Tetragonal Ca4AlAs from first principles

This crystal was built from Ca4SnAs (P4/mmm) by replacing Sn by Al.

The geometry is from r2SCAN (500 eV cutoff) under symmetry constraints. Values from PBEsol follow a separate relaxation.

Computing times, on virtual CPUs of a shared AMD EPYC server
Method | k-points | One run
r2SCAN | 7×7×5 | 30 s on 1 CPU
PBEsol | 7×7×5 | 20 s on 1 CPU
r2SCAN+D3(BJ) | 7×7×5 | 70 s on 1 CPU
HSE06 | 6×6×4 | 71 s on 2 CPUs
HISS | 6×6×4 | 83 s on 2 CPUs
One run is the wall time to compute the 6-atom cell from scratch, at fixed geometry with those k-points, plus any analysis of its bands, orbitals and charges, which differs between methods.

The plasma energy is the unscreened one, from the bands' slopes on the Fermi surface, which was sampled on a fine grid of its own, and not on the k-mesh. It is not the plasmon's energy, which is shifted by transitions between bands. Among metals that have been measured, Drude fits to optical data mostly come within 10% of such values for simple and noble metals. They are up to about 40% lower for transition metals and their compounds, and lower still for strongly correlated ones. The mean over directions is a root mean square. The product ρλ of resistivity and mean free path follows from the Fermi surface alone, which was sampled on a fine grid of its own, and not on the k-mesh. It assumes one mean free path λ for all electrons, and gives neither ρ nor λ by itself. The smaller it is, the less resistivity a thin film's or wire's surfaces add. As a guide to real films it is rough: among metals that have been measured, fits to resistivity against thickness match it for some, and are larger for most, at times tenfold. The mean over directions is a harmonic one.

The crystal is tetragonal (P4/mmm). Its primitive cell in POSCAR format:
Ca4AlAs
1.0
5.169 0 0
0 5.169 0
0 0 7.225
Ca As Al
4 1 1
Direct
0 0.5 0.2491
0 0.5 0.7509
0.5 0 0.2491
0.5 0 0.7509
0.5 0.5 0.5
0 0 0

At 0 K, r2SCAN finds no imaginary vibration in a supercell of 48 atoms.

Property | r2SCAN | PBEsol
Formation energy (eV/atom) | −0.629 | −0.506
Volume per atom (Å³) | 32.17 | 31.17
Drude plasma energy (mean over directions), in eV | n/a | 1.63
Resistivity times mean free path, ρλ (mean over directions), in 10⁻¹⁶ Ω m² | n/a | 43.4

It has no band gap in r2SCAN, and the states at the Fermi level are mainly Al p and Ca d. It has none in HSE06 or HISS either.